Relaxed structures: VCo3

In VCo3, one V atom in 8 was replaced by Zn, As or Re. All runs used one cell of 32 atoms, in which the atoms and the lattice relaxed.

Zn substituting for V in VCo3 (Pm-3m), 1 in 8, relaxed in r2SCAN:
{"group": "Pm-3m", "cell": {"a": 6.957}, "sites": [["Co", "12i", 0, 0.2524, 0.2524], ["Co", "12j", 0.2506, 0.2506, 0.5], ["V", "1b", 0.5, 0.5, 0.5], ["V", "3c", 0, 0.5, 0.5], ["V", "3d", 0, 0, 0.5], ["Zn", "1a", 0, 0, 0]]}

Zn substituting for V in VCo3 (Pm-3m), 1 in 8, relaxed in PBEsol:
{"group": "Pm-3m", "cell": {"a": 6.938}, "sites": [["Co", "12i", 0, 0.2524, 0.2524], ["Co", "12j", 0.2505, 0.2505, 0.5], ["V", "1b", 0.5, 0.5, 0.5], ["V", "3c", 0, 0.5, 0.5], ["V", "3d", 0, 0, 0.5], ["Zn", "1a", 0, 0, 0]]}

Zn substituting for V in VCo3 (Pm-3m), 1 in 8, relaxed in r2SCAN+SOC:
{"group": "Pm-3m", "cell": {"a": 6.958}, "sites": [["Co", "12i", 0, 0.2524, 0.2524], ["Co", "12j", 0.2506, 0.2506, 0.5], ["V", "1b", 0.5, 0.5, 0.5], ["V", "3c", 0, 0.5, 0.5], ["V", "3d", 0, 0, 0.5], ["Zn", "1a", 0, 0, 0]]}

Zn substituting for V in VCo3 (Pm-3m), 1 in 8, relaxed in HSE06:
{"group": "Pm-3m", "cell": {"a": 6.927}, "sites": [["Co", "12i", 0, 0.2529, 0.2529], ["Co", "12j", 0.2508, 0.2508, 0.5], ["V", "1b", 0.5, 0.5, 0.5], ["V", "3c", 0, 0.5, 0.5], ["V", "3d", 0, 0, 0.5], ["Zn", "1a", 0, 0, 0]]}

As substituting for V in VCo3 (Pm-3m), 1 in 8, relaxed in r2SCAN:
{"group": "Pm-3m", "cell": {"a": 6.958}, "sites": [["As", "1a", 0, 0, 0], ["Co", "12i", 0, 0.2519, 0.2519], ["Co", "12j", 0.25, 0.25, 0.5], ["V", "1b", 0.5, 0.5, 0.5], ["V", "3c", 0, 0.5, 0.5], ["V", "3d", 0, 0, 0.5]]}

As substituting for V in VCo3 (Pm-3m), 1 in 8, relaxed in PBEsol:
{"group": "Pm-3m", "cell": {"a": 6.938}, "sites": [["As", "1a", 0, 0, 0], ["Co", "12i", 0, 0.2519, 0.2519], ["Co", "12j", 0.2499, 0.2499, 0.5], ["V", "1b", 0.5, 0.5, 0.5], ["V", "3c", 0, 0.5, 0.5], ["V", "3d", 0, 0, 0.5]]}

As substituting for V in VCo3 (Pm-3m), 1 in 8, relaxed in r2SCAN+SOC:
{"group": "Pm-3m", "cell": {"a": 6.958}, "sites": [["As", "1a", 0, 0, 0], ["Co", "12i", 0, 0.2519, 0.2519], ["Co", "12j", 0.25, 0.25, 0.5], ["V", "1b", 0.5, 0.5, 0.5], ["V", "3c", 0, 0.5, 0.5], ["V", "3d", 0, 0, 0.5]]}

As substituting for V in VCo3 (Pm-3m), 1 in 8, relaxed in HSE06:
{"group": "Pm-3m", "cell": {"a": 6.921}, "sites": [["As", "1a", 0, 0, 0], ["Co", "12i", 0, 0.252, 0.252], ["Co", "12j", 0.2502, 0.2502, 0.5], ["V", "1b", 0.5, 0.5, 0.5], ["V", "3c", 0, 0.5, 0.5], ["V", "3d", 0, 0, 0.5]]}

Re substituting for V in VCo3 (Pm-3m), 1 in 8, relaxed in r2SCAN:
{"group": "Pm-3m", "cell": {"a": 6.968}, "sites": [["Co", "12i", 0, 0.2506, 0.2506], ["Co", "12j", 0.25, 0.25, 0.5], ["Re", "1a", 0, 0, 0], ["V", "1b", 0.5, 0.5, 0.5], ["V", "3c", 0, 0.5, 0.5], ["V", "3d", 0, 0, 0.5]]}

Re substituting for V in VCo3 (Pm-3m), 1 in 8, relaxed in PBEsol:
{"group": "Pm-3m", "cell": {"a": 6.949}, "sites": [["Co", "12i", 0, 0.2507, 0.2507], ["Co", "12j", 0.25, 0.25, 0.5], ["Re", "1a", 0, 0, 0], ["V", "1b", 0.5, 0.5, 0.5], ["V", "3c", 0, 0.5, 0.5], ["V", "3d", 0, 0, 0.5]]}

Re substituting for V in VCo3 (Pm-3m), 1 in 8, relaxed in r2SCAN+SOC:
{"group": "Pm-3m", "cell": {"a": 6.969}, "sites": [["Co", "12i", 0, 0.2506, 0.2506], ["Co", "12j", 0.25, 0.25, 0.5], ["Re", "1a", 0, 0, 0], ["V", "1b", 0.5, 0.5, 0.5], ["V", "3c", 0, 0.5, 0.5], ["V", "3d", 0, 0, 0.5]]}

Re substituting for V in VCo3 (Pm-3m), 1 in 8, relaxed in HSE06:
{"group": "Pm-3m", "cell": {"a": 6.931}, "sites": [["Co", "12i", 0, 0.2506, 0.2506], ["Co", "12j", 0.25, 0.25, 0.5], ["Re", "1a", 0, 0, 0], ["V", "1b", 0.5, 0.5, 0.5], ["V", "3c", 0, 0.5, 0.5], ["V", "3d", 0, 0, 0.5]]}

Re substituting for V in VCo3 (Pm-3m), 1 in 8, relaxed in HSE12:
{"group": "Pm-3m", "cell": {"a": 6.914}, "sites": [["Co", "12i", 0, 0.2507, 0.2507], ["Co", "12j", 0.25, 0.25, 0.5], ["Re", "1a", 0, 0, 0], ["V", "1b", 0.5, 0.5, 0.5], ["V", "3c", 0, 0.5, 0.5], ["V", "3d", 0, 0, 0.5]]}
